Relaxed structures: Zr2TiGeO8

In Zr2TiGeO8, every Ti atom was replaced by Si or Hf. Each began in the structure of Zr2TiGeO8, and the atoms and the lattice relaxed within its symmetry.

Zr2SiGeO8 (Cm), unstable to distortion according to a learned potential, relaxed in r2SCAN (VASP):
{"group": "Cm", "cell": {"a": 12.165, "b": 3.759, "c": 6.942, "beta": 107.45}, "sites": [["Ge", "2a", 0.1899, 0, 0.2487], ["O", "2a", 0.0767, 0, 0.352], ["O", "2a", 0.1251, 0.5, 0.7163], ["O", "2a", 0.1315, 0, 0.9898], ["O", "2a", 0.2322, 0.5, 0.3371], ["O", "2a", 0.2385, 0, 0.695], ["O", "2a", 0.3472, 0, 0.2962], ["O", "2a", 0.3788, 0.5, 0.9933], ["O", "2a", 0.462, 0.5, 0.6312], ["Si", "2a", 0.1054, 0, 0.7453], ["Zr", "2a", 0.3029, 0.5, 0.7077], ["Zr", "2a", 0.4097, 0.5, 0.2873]]}

Zr2SiGeO8 (Cm), unstable to distortion according to a learned potential, relaxed in PBEsol (VASP):
{"group": "Cm", "cell": {"a": 12.186, "b": 3.754, "c": 6.885, "beta": 107.3}, "sites": [["Ge", "2a", 0.1883, 0, 0.2491], ["O", "2a", 0.0767, 0, 0.3597], ["O", "2a", 0.1259, 0.5, 0.7128], ["O", "2a", 0.1285, 0, 0.9884], ["O", "2a", 0.2327, 0.5, 0.3391], ["O", "2a", 0.2412, 0, 0.6982], ["O", "2a", 0.3458, 0, 0.2936], ["O", "2a", 0.382, 0.5, 0.9939], ["O", "2a", 0.4608, 0.5, 0.63], ["Si", "2a", 0.1054, 0, 0.7404], ["Zr", "2a", 0.304, 0.5, 0.7073], ["Zr", "2a", 0.4087, 0.5, 0.2875]]}

Zr2HfGeO8 (Cm), relaxed in r2SCAN (VASP):
{"group": "Cm", "cell": {"a": 12.748, "b": 3.921, "c": 6.901, "beta": 106.53}, "sites": [["Ge", "2a", 0.1887, 0, 0.2812], ["Hf", "2a", 0.1056, 0, 0.7252], ["O", "2a", 0.0691, 0, 0.3753], ["O", "2a", 0.1346, 0, 0.0185], ["O", "2a", 0.1421, 0.5, 0.7184], ["O", "2a", 0.2299, 0.5, 0.3431], ["O", "2a", 0.2612, 0, 0.6506], ["O", "2a", 0.3401, 0, 0.2922], ["O", "2a", 0.3805, 0.5, 0.9937], ["O", "2a", 0.4442, 0.5, 0.6127], ["Zr", "2a", 0.3071, 0.5, 0.706], ["Zr", "2a", 0.3969, 0.5, 0.2831]]}

Zr2HfGeO8 (Cm), relaxed in PBEsol (VASP):
{"group": "Cm", "cell": {"a": 12.755, "b": 3.915, "c": 6.867, "beta": 106.61}, "sites": [["Ge", "2a", 0.1889, 0, 0.2838], ["Hf", "2a", 0.1055, 0, 0.7243], ["O", "2a", 0.0679, 0, 0.3765], ["O", "2a", 0.1344, 0, 0.0189], ["O", "2a", 0.1433, 0.5, 0.7199], ["O", "2a", 0.2307, 0.5, 0.3443], ["O", "2a", 0.2604, 0, 0.6453], ["O", "2a", 0.3406, 0, 0.2917], ["O", "2a", 0.3811, 0.5, 0.9932], ["O", "2a", 0.4441, 0.5, 0.6134], ["Zr", "2a", 0.3067, 0.5, 0.7051], ["Zr", "2a", 0.3965, 0.5, 0.2836]]}

Zr2HfGeO8 (Cm), held on the lattice of Zr2TiGeO8, relaxed in r2SCAN (VASP):
{"group": "Cm", "cell": {"a": 12.519, "b": 3.852, "c": 6.855, "beta": 106.6}, "sites": [["Ge", "2a", 0.1881, 0, 0.2839], ["Hf", "2a", 0.1045, 0, 0.7279], ["O", "2a", 0.0684, 0, 0.3792], ["O", "2a", 0.1321, 0, 0.0208], ["O", "2a", 0.143, 0.5, 0.7254], ["O", "2a", 0.2276, 0.5, 0.3429], ["O", "2a", 0.2606, 0, 0.6442], ["O", "2a", 0.34, 0, 0.2883], ["O", "2a", 0.3878, 0.5, 0.9923], ["O", "2a", 0.4429, 0.5, 0.6083], ["Zr", "2a", 0.308, 0.5, 0.7071], ["Zr", "2a", 0.3969, 0.5, 0.2797]]}

Zr2HfGeO8 (Cm), held on the lattice of Zr2TiGeO8, relaxed in PBEsol (VASP):
{"group": "Cm", "cell": {"a": 12.522, "b": 3.846, "c": 6.809, "beta": 106.64}, "sites": [["Ge", "2a", 0.188, 0, 0.2863], ["Hf", "2a", 0.1043, 0, 0.7267], ["O", "2a", 0.0673, 0, 0.3805], ["O", "2a", 0.1314, 0, 0.021], ["O", "2a", 0.1444, 0.5, 0.728], ["O", "2a", 0.2283, 0.5, 0.3442], ["O", "2a", 0.26, 0, 0.64], ["O", "2a", 0.34, 0, 0.2867], ["O", "2a", 0.3898, 0.5, 0.9919], ["O", "2a", 0.4426, 0.5, 0.6084], ["Zr", "2a", 0.3076, 0.5, 0.7068], ["Zr", "2a", 0.3962, 0.5, 0.2796]]}
